Relaxed structures: Cs4Ag2PBi

One point defect at a time was put into Cs4Ag2PBi: Bi-on-Ag antisite; Bi vacancy; Bi interstitial. The perfect cell has 32 atoms. Its lattice was held, and the atoms relaxed.

A neutral Bi-on-Ag antisite in Cs4Ag2PBi (Amm2), 32-atom cell, relaxed in r2SCAN:
32
Lattice="-6.8088 0 -8.1799 -6.8088 0 8.1799 0 11.472 0" pbc="T T T"
Bi -6.829 0.045 -4.895
Cs -6.795 3.879 -4.057
Cs -6.82 7.654 -4.012
Ag -5.328 0.025 -2.571
Ag -8.357 0.107 -2.55
Ag -2.382 11.411 -2.273
Cs -10.14 3.639 -1.71
Cs -3.416 3.684 -1.607
Cs -10.116 7.583 -1.553
Cs -3.432 7.69 -1.614
P -10.085 0.052 -0.706
P -4.003 11.431 -0.535
Bi -6.77 5.752 -0.413
Cs -13.363 9.576 -0.22
Cs -6.881 1.931 0.312
Cs -6.968 9.61 0.266
Ag -4.771 5.73 1.522
Ag -1.812 5.687 1.472
Ag -11.736 5.767 1.484
Ag -8.762 5.795 1.55
Cs -3.102 9.276 2.129
Cs -3.331 2.013 2.36
Cs -10.323 2.117 2.5
Cs -10.29 9.48 2.608
P -3.263 5.703 3.427
P -10.289 5.797 3.438
Bi -7.228 0.27 4.008
Cs -6.766 4.095 4.027
Cs -6.649 7.797 4.076
Bi -4.439 10.963 5.092
Bi -6.774 5.704 7.587
Cs -6.659 1.81 7.873

A neutral Bi-on-Ag antisite in Cs4Ag2PBi (Amm2), 32-atom cell, relaxed in PBEsol:
32
Lattice="-6.6882 0 -8.0355 -6.6882 0 8.0355 0 11.2788 0" pbc="T T T"
Bi -6.712 0.05 -4.853
Cs -6.675 3.804 -3.953
Cs -6.707 7.541 -3.912
Ag -5.242 0.036 -2.537
Ag -8.211 0.118 -2.515
Ag -2.326 11.227 -2.259
Cs -9.956 3.58 -1.666
Cs -3.361 3.625 -1.566
Cs -3.381 7.561 -1.582
Cs -9.939 7.427 -1.508
P -9.886 0.064 -0.667
P -3.922 11.24 -0.526
Bi -6.654 5.666 -0.392
Cs -13.132 9.39 -0.199
Cs -6.748 1.906 0.297
Cs -6.843 9.46 0.252
Ag -1.731 5.596 1.446
Ag -4.658 5.636 1.51
Ag -11.589 5.669 1.453
Ag -8.643 5.709 1.54
Cs -3.048 9.126 2.086
Cs -3.292 1.958 2.342
Cs -10.136 2.086 2.462
Cs -10.1 9.325 2.567
P -3.16 5.609 3.39
P -10.169 5.703 3.397
Bi -7.066 0.281 3.89
Cs -6.658 4.033 3.929
Cs -6.537 7.672 3.994
Bi -4.353 10.712 5.024
Bi -6.662 5.596 7.376
Cs -6.526 1.77 7.721

A neutral Bi vacancy in Cs4Ag2PBi (Amm2), 32-atom cell, relaxed in r2SCAN:
{"group": "Amm2", "cell": {"a": 11.472, "b": 13.618, "c": 16.36}, "sites": [["Ag", "4d", 0, 0.1019, 0.1573], ["Ag", "4d", 0, 0.1598, 0.6603], ["Ag", "4e", 0.5, 0.1347, 0.4084], ["Ag", "4e", 0.5, 0.1488, 0.9055], ["Bi", "2a", 0, 0, 0.7698], ["Bi", "2b", 0.5, 0, 0.0234], ["Bi", "2b", 0.5, 0, 0.5362], ["Cs", "4c", 0.163, 0, 0.5189], ["Cs", "4c", 0.1634, 0, 0.9889], ["Cs", "4c", 0.3294, 0, 0.2458], ["Cs", "4c", 0.34, 0, 0.7531], ["Cs", "8f", 0.1746, 0.2489, 0.8481], ["Cs", "8f", 0.3271, 0.2447, 0.0961], ["P", "4d", 0, 0.2301, 0.0457], ["P", "4e", 0.5, 0.2406, 0.2883]]}

A neutral Bi vacancy in Cs4Ag2PBi (Amm2), 32-atom cell, relaxed in PBEsol:
{"group": "Amm2", "cell": {"a": 11.279, "b": 13.376, "c": 16.071}, "sites": [["Ag", "4d", 0, 0.103, 0.1583], ["Ag", "4d", 0, 0.161, 0.6605], ["Ag", "4e", 0.5, 0.1276, 0.4091], ["Ag", "4e", 0.5, 0.1533, 0.9043], ["Bi", "2a", 0, 0, 0.7711], ["Bi", "2b", 0.5, 0, 0.0207], ["Bi", "2b", 0.5, 0, 0.5436], ["Cs", "4c", 0.1631, 0, 0.9893], ["Cs", "4c", 0.1641, 0, 0.5177], ["Cs", "4c", 0.3284, 0, 0.2426], ["Cs", "4c", 0.3395, 0, 0.7554], ["Cs", "8f", 0.1748, 0.2489, 0.8481], ["Cs", "8f", 0.3274, 0.2441, 0.0961], ["P", "4d", 0, 0.229, 0.0444], ["P", "4e", 0.5, 0.2338, 0.2875]]}

A neutral Bi interstitial in Cs4Ag2PBi (Amm2), 32-atom cell, relaxed in r2SCAN:
33
Lattice="-6.8088 0 -8.1799 -6.8088 0 8.1799 0 11.472 0" pbc="T T T"
Cs -6.841 1.836 -8.043
Bi -6.981 0.162 -4.484
Cs -6.612 7.707 -3.981
Cs -6.825 3.999 -3.945
Ag -4.8 11.39 -2.885
Ag -8.984 0.085 -2.556
P -2.684 10.471 -2.218
Cs -3.404 3.618 -1.607
Cs -10.355 3.805 -1.475
Cs -10.341 7.708 -1.443
Cs -3.476 7.36 -1.305
P -10.566 0.013 -0.718
Cs -7.073 1.972 -0.275
Bi -6.866 5.789 -0.348
Cs -6.94 9.635 -0.337
Bi -3.617 0.149 -0.013
Cs -0.158 9.602 0.125
Ag -11.732 5.678 1.624
Ag -8.799 5.736 1.625
Ag -4.956 5.815 1.7
Ag -1.977 5.76 1.723
Cs -10.229 1.977 2.462
Cs -10.144 9.459 2.454
Cs -3.293 2.328 2.788
Bi -6.287 11.465 2.818
Cs -3.212 9.248 2.894
P -10.263 5.694 3.559
P -3.476 5.779 3.649
Cs -6.815 3.947 4.092
Cs -7.018 7.814 4.291
Ag -7.822 0.332 5.025
Ag -5.041 0.058 5.397
Bi -6.891 5.691 7.853

A neutral Bi interstitial in Cs4Ag2PBi (Amm2), 32-atom cell, relaxed in PBEsol:
33
Lattice="-6.6882 0 -8.0355 -6.6882 0 8.0355 0 11.2788 0" pbc="T T T"
Cs -6.46 2.01 -7.752
Bi -6.984 0.065 -4.586
Cs -6.521 7.553 -3.764
Cs -6.696 3.813 -3.722
Ag -4.957 11.234 -2.803
P -2.88 10.003 -2.716
Ag -8.786 0.07 -2.531
Cs -3.309 3.7 -1.538
Cs -10.084 3.766 -1.469
Cs -10.068 7.626 -1.528
Cs -3.426 7.254 -1.161
P -10.227 0.083 -0.617
Bi -3.258 0.125 -0.449
Cs -6.911 1.975 -0.1
Bi -6.724 5.754 -0.147
Cs -6.711 9.562 -0.138
Cs -0.093 9.464 -0.013
Ag -11.694 5.569 1.571
Ag -1.656 5.658 1.61
Ag -8.786 5.558 1.651
Ag -4.7 5.72 1.771
Cs -10.219 9.145 2.219
Cs -3.269 2.246 2.522
Cs -9.992 1.775 2.614
Cs -3.309 9.138 2.697
Bi -6.367 0.11 3.067
P -10.28 5.472 3.518
P -3.085 5.651 3.55
Cs -6.675 3.917 4
Cs -7.083 7.691 4.096
Ag -7.824 0.331 5.349
Ag -4.964 0.17 5.476
Bi -6.679 5.695 7.441
